Relaxed structures: Ti4NiZn

Films of Ti4NiZn with (110) faces were cut to different thicknesses. Each has the bulk's composition, and bare surfaces. The in-plane lattice was held at the bulk's, and all atoms relaxed.

Ti4NiZn (P4/mmm), relaxed in PBEsol (our DFT code):
{"group": "P4/mmm", "cell": {"a": 2.955, "c": 10.236}, "sites": [["Ni", "1a", 0, 0, 0], ["Ti", "2g", 0, 0, 0.328], ["Ti", "2h", 0.5, 0.5, 0.1493], ["Zn", "1d", 0.5, 0.5, 0.5]]}

Ti4NiZn (P4/mmm), relaxed in SG4 (VASP):
{"group": "P4/mmm", "cell": {"a": 2.956, "c": 10.264}, "sites": [["Ni", "1a", 0, 0, 0], ["Ti", "2g", 0, 0, 0.328], ["Ti", "2h", 0.5, 0.5, 0.1493], ["Zn", "1d", 0.5, 0.5, 0.5]]}

The (110) surface of Ti4NiZn (P4/mmm), 4.2 Å film, relaxed in r2SCAN (our DFT code):
12
Lattice="10.3072 0 0 0 4.2152 0 0 0 15.0898" pbc="T T F"
Zn 5.154 0 5.96
Ti 1.599 0 6.576
Ti 8.708 0 6.576
Ti 3.63 2.108 6.748
Ti 6.677 2.108 6.748
Ni 0 2.108 6.802
Ni 0 0 8.288
Ti 3.63 0 8.342
Ti 6.677 0 8.342
Ti 1.599 2.108 8.514
Ti 8.708 2.108 8.514
Zn 5.154 2.108 9.13

The (110) surface of Ti4NiZn (P4/mmm), 4.2 Å film, relaxed in PBEsol (our DFT code):
12
Lattice="10.2357 0 0 0 4.1797 0 0 0 15.0898" pbc="T T F"
Zn 5.118 0 5.965
Ti 1.598 0 6.567
Ti 8.637 0 6.567
Ni 0 2.09 6.808
Ti 3.59 2.09 6.772
Ti 6.646 2.09 6.772
Ni 0 0 8.282
Ti 3.59 0 8.317
Ti 6.646 0 8.317
Ti 1.598 2.09 8.523
Ti 8.637 2.09 8.523
Zn 5.118 2.09 9.125

The (110) surface of Ti4NiZn (P4/mmm), 4.2 Å film, relaxed in SG4 (VASP):
12
Lattice="10.2629 0 0 0 4.18 0 0 0 15.0898" pbc="T T F"
Zn 5.131 0 5.95
Ti 1.606 0 6.565
Ti 8.657 0 6.565
Ni 0 2.09 6.803
Ti 3.602 2.09 6.765
Ti 6.661 2.09 6.765
Ni 0 0 8.286
Ti 3.602 0 8.325
Ti 6.661 0 8.325
Ti 1.606 2.09 8.525
Ti 8.657 2.09 8.525
Zn 5.131 2.09 9.14

The (110) surface of Ti4NiZn (P4/mmm), 6.3 Å film, spin-polarized, relaxed in r2SCAN (our DFT code):
18
Lattice="10.3072 0 0 0 4.2152 0 0 0 17.1797" pbc="T T F"
Ti 1.486 0 6.471
Ti 8.821 0 6.471
Ti 3.335 2.108 6.544
Ti 6.972 2.108 6.544
Zn 5.154 0 6.589
Ni 0 2.108 6.697
Ni 0 0 8.59
Ti 3.325 0 8.59
Ti 6.982 0 8.59
Ti 1.516 2.108 8.59
Zn 5.154 2.108 8.59
Ti 8.791 2.108 8.59
Ni 0 2.108 10.483
Zn 5.154 0 10.591
Ti 3.335 2.108 10.635
Ti 6.972 2.108 10.635
Ti 1.486 0 10.709
Ti 8.821 0 10.709

The (110) surface of Ti4NiZn (P4/mmm), 6.3 Å film, spin-polarized, relaxed in PBEsol (our DFT code):
18
Lattice="10.2357 0 0 0 4.1797 0 0 0 17.1797" pbc="T T F"
Ti 1.464 0 6.525
Ti 8.772 0 6.525
Zn 5.118 0 6.563
Ti 3.342 2.09 6.595
Ti 6.894 2.09 6.595
Ni 0 2.09 6.681
Ni 0 0 8.59
Ti 3.324 0 8.59
Ti 6.911 0 8.59
Ti 1.526 2.09 8.59
Zn 5.118 2.09 8.59
Ti 8.71 2.09 8.59
Ni 0 2.09 10.499
Zn 5.118 0 10.617
Ti 3.342 2.09 10.585
Ti 6.894 2.09 10.585
Ti 1.464 0 10.654
Ti 8.772 0 10.654

The (110) surface of Ti4NiZn (P4/mmm), 8.4 Å film, spin-polarized, relaxed in r2SCAN (our DFT code):
24
Lattice="10.3072 0 0 0 4.2152 0 0 0 19.2695" pbc="T T F"
Ti 1.501 0 6.503
Zn 5.154 0 6.524
Ti 8.806 0 6.503
Ti 3.357 2.108 6.533
Ti 6.95 2.108 6.533
Ni 0 2.108 6.689
Ni 0 0 8.497
Ti 3.376 0 8.557
Ti 6.931 0 8.557
Ti 1.547 2.108 8.589
Zn 5.154 2.108 8.603
Ti 8.76 2.108 8.589
Ti 1.547 0 10.68
Zn 5.154 0 10.666
Ti 8.76 0 10.68
Ti 3.376 2.108 10.713
Ti 6.931 2.108 10.713
Ni 0 2.108 10.773
Ni 0 0 12.58
Ti 3.357 0 12.736
Ti 6.95 0 12.736
Zn 5.154 2.108 12.745
Ti 1.501 2.108 12.766
Ti 8.806 2.108 12.766

The (110) surface of Ti4NiZn (P4/mmm), 8.4 Å film, spin-polarized, relaxed in PBEsol (our DFT code):
24
Lattice="10.2357 0 0 0 4.1797 0 0 0 19.2695" pbc="T T F"
Ti 1.472 0 6.525
Zn 5.118 0 6.529
Ti 8.763 0 6.525
Ti 3.347 2.09 6.599
Ti 6.889 2.09 6.599
Ni 0 2.09 6.669
Ni 0 0 8.463
Ti 3.341 0 8.552
Ti 6.895 0 8.552
Ti 1.53 2.09 8.595
Zn 5.118 2.09 8.638
Ti 8.705 2.09 8.595
Zn 5.118 0 10.631
Ti 1.53 0 10.674
Ti 8.705 0 10.674
Ti 3.341 2.09 10.717
Ti 6.895 2.09 10.717
Ni 0 2.09 10.807
Ni 0 0 12.6
Ti 3.347 0 12.67
Ti 6.889 0 12.67
Ti 1.472 2.09 12.745
Zn 5.118 2.09 12.74
Ti 8.763 2.09 12.745
